Computed properties of Co2Ni2Cu4Al7 (P3m1)

The starting structure is that of Cu2Al3 (P-3m1), with 2/9 of the Al replaced by Co and 1/3 of the Cu replaced by Ni in one ordered arrangement.

How was it computed?
PBE: plane-wave DFT (GPAW), gave the structure
MACE-MPA-0: machine-learned potential, relaxed for itself

Computing times, on virtual CPUs of a shared server
Method | k-points | One run
PBE (GPAW) | 9×9×2 | 8.8 min on 8 CPUs
MACE-MPA-0 | n/a | under 1 s on 1 CPU
One run is the wall time to compute the 15-atom cell from scratch, at fixed geometry with those k-points, plus any analysis of its bands, orbitals and charges, which differs between methods.

The density of states is a broadened average over interpolated bands, and can be 20% or more from the value at the Fermi level itself. The spins were started parallel, and another order may lie lower.

Where are the atoms?
The crystal is trigonal (P3m1). Its primitive cell in POSCAR format:
Co2Ni2Cu4Al7
1.0
-4.0506 0 0
2.0253 -3.5079 0
0 0 15.0022
Al Co Ni Cu
7 2 2 4
Direct
0.3333 0.6667 0.1116
0.6667 0.3333 0.2186
0.3333 0.6667 0.4404
0.6667 0.3333 0.5422
0 0 0.6645
0.3333 0.6667 0.786
0.6667 0.3333 0.8921
0 0 0.0125
0 0 0.3373
0.6667 0.3333 0.0545
0.6667 0.3333 0.3828
0.3333 0.6667 0.2774
0.3333 0.6667 0.6122
0.3333 0.6667 0.948
0.6667 0.3333 0.7197

What is known of its stability?
At 0 K, MACE-MPA-0 finds no imaginary vibration in a supercell of 60 atoms.

What does the calculation predict?
Property | PBE | MACE-MPA-0
Formation energy (eV/atom) | −0.144 | −0.154
Spin moment per atom (μB) | 0.23 | n/a
Volume per atom (Å³) | 14.21 | 14.10
Bulk modulus (GPa) | n/a | 121
Density of states within 0.4 eV of E_F (states/eV per atom) | 0.70 | n/a

It has no band gap in PBE, and the states at the Fermi level are mainly Co d.